Relaxed structures: Ba2TiNbO6

One point defect at a time was put into Ba2TiNbO6: O vacancy (next to 1 Nb and 1 Ti); O vacancy (next to 2 Ti); O interstitial. The perfect cell has 30 atoms. Its lattice was held, and the atoms relaxed.

A neutral O vacancy (next to 1 Nb and 1 Ti) in Ba2TiNbO6 (P4/mmm), 30-atom cell, relaxed in r2SCAN (VASP):
{"group": "Cmm2", "cell": {"a": 5.733, "b": 17.2, "c": 8.098}, "sites": [["Ba", "2a", 0, 0, 0.2613], ["Ba", "2a", 0, 0, 0.741], ["Ba", "4e", 0, 0.3322, 0.2601], ["Ba", "4e", 0, 0.3324, 0.7397], ["Nb", "2b", 0, 0.5, 0.0046], ["Nb", "4e", 0, 0.1667, 0.9993], ["O", "2b", 0, 0.5, 0.2512], ["O", "4c", 0.25, 0.25, 0.0021], ["O", "4c", 0.25, 0.25, 0.4983], ["O", "4e", 0, 0.1648, 0.2512], ["O", "4e", 0, 0.1674, 0.7491], ["O", "8f", 0.247, 0.4176, 0.5032], ["O", "8f", 0.248, 0.4174, 0.9964], ["Ti", "2b", 0, 0.5, 0.4941], ["Ti", "4e", 0, 0.1668, 0.5]]}

A neutral O vacancy (next to 2 Ti) in Ba2TiNbO6 (P4/mmm), 30-atom cell, relaxed in r2SCAN (VASP):
{"group": "P2/m", "cell": {"a": 5.733, "b": 8.098, "c": 9.065, "beta": 108.43}, "sites": [["Ba", "2j", 0.5, 0.2557, 0], ["Ba", "4o", 0.1682, 0.2569, 0.3331], ["Nb", "1a", 0, 0, 0], ["Nb", "2m", 0.3325, 0, 0.6666], ["O", "1c", 0, 0, 0.5], ["O", "1f", 0, 0.5, 0.5], ["O", "1g", 0.5, 0, 0.5], ["O", "2i", 0, 0.2516, 0], ["O", "2m", 0.1679, 0, 0.8331], ["O", "2m", 0.3337, 0, 0.167], ["O", "2n", 0.1676, 0.5, 0.8366], ["O", "2n", 0.3362, 0.5, 0.1716], ["O", "4o", 0.334, 0.253, 0.6649], ["Ti", "1b", 0, 0.5, 0], ["Ti", "2n", 0.3232, 0.5, 0.6777]]}

A neutral O vacancy (next to 2 Ti) in Ba2TiNbO6 (P4/mmm), 30-atom cell, relaxed in PBEsol (VASP):
{"group": "P2/m", "cell": {"a": 5.695, "b": 8.044, "c": 9.005, "beta": 108.43}, "sites": [["Ba", "2j", 0.5, 0.2552, 0], ["Ba", "4o", 0.1661, 0.2554, 0.3321], ["Nb", "1a", 0, 0, 0], ["Nb", "2m", 0.3329, 0, 0.6664], ["O", "1c", 0, 0, 0.5], ["O", "1f", 0, 0.5, 0.5], ["O", "1g", 0.5, 0, 0.5], ["O", "2i", 0, 0.2521, 0], ["O", "2m", 0.1681, 0, 0.8331], ["O", "2m", 0.3334, 0, 0.1671], ["O", "2n", 0.17, 0.5, 0.8373], ["O", "2n", 0.3353, 0.5, 0.1731], ["O", "4o", 0.3347, 0.2539, 0.6643], ["Ti", "1b", 0, 0.5, 0], ["Ti", "2n", 0.3218, 0.5, 0.6795]]}

A neutral O interstitial in Ba2TiNbO6 (P4/mmm), 30-atom cell, relaxed in r2SCAN (VASP):
31
Lattice="-4.054 -4.054 0 0 0 -8.0976 4.054 -8.1081 0" pbc="T T T"
O 2.027 -8.175 -7.164
O -2.034 -6.164 -6.212
O 1.996 -6.006 -6.161
Ba -0.014 -4.109 -6.174
O -1.979 -2.242 -6.158
Ba -0.175 -8.2 -6.078
Ba -3.89 -4.066 -6.065
O 0.076 -10.198 -4.179
Ti 2.031 -10.063 -4.179
O 2.055 -8.196 -4.179
O 0.014 -6.205 -4.179
Ti -2.074 -6.109 -4.179
Ti 1.914 -6.109 -4.179
O -1.936 -4.25 -4.179
O 1.957 -4.139 -4.179
O 0.043 -2.085 -4.179
Ba -0.175 -8.2 -2.281
Ba -3.89 -4.066 -2.294
O 1.996 -6.006 -2.198
Ba -0.014 -4.109 -2.184
O -1.979 -2.242 -2.201
O -2.034 -6.164 -2.147
O 2.027 -8.175 -1.194
O 0.003 -10.2 -0.131
Nb 2.048 -9.912 -0.131
Nb 2.012 -6.427 -0.131
O 0.021 -6.269 -0.131
Nb -2.028 -6.149 -0.131
O -1.951 -4.163 -0.131
O 1.95 -4.091 -0.131
O -0.023 -1.972 -0.131

A neutral O interstitial in Ba2TiNbO6 (P4/mmm), 30-atom cell, relaxed in PBEsol (VASP):
31
Lattice="-4.027 -4.027 0 0 0 -8.0436 4.027 -8.054 0" pbc="T T T"
O 2.014 -8.12 -7.111
O -2.017 -6.116 -6.171
O 1.982 -5.961 -6.121
Ba -0.008 -4.086 -6.122
O -1.972 -2.23 -6.119
Ba -0.169 -8.146 -6.03
Ba -3.864 -4.049 -6.022
O 0.04 -10.13 -4.152
Ti 2.033 -10.03 -4.152
O 2.026 -8.133 -4.152
O 0.002 -6.15 -4.152
Ti -2.039 -6.084 -4.152
Ti 1.934 -6.103 -4.152
O -1.93 -4.191 -4.152
O 1.941 -4.081 -4.152
O 0.029 -2.06 -4.152
Ba -0.169 -8.146 -2.273
Ba -3.864 -4.049 -2.281
O 1.982 -5.961 -2.182
Ba -0.008 -4.086 -2.181
O -1.972 -2.23 -2.184
O -2.017 -6.116 -2.132
O 2.014 -8.12 -1.192
O 0.002 -10.132 -0.13
Nb 2.03 -9.861 -0.13
Nb 2 -6.374 -0.13
O 0.017 -6.223 -0.13
Nb -2.014 -6.106 -0.13
O -1.939 -4.117 -0.13
O 1.94 -4.074 -0.13
O -0.017 -1.961 -0.13
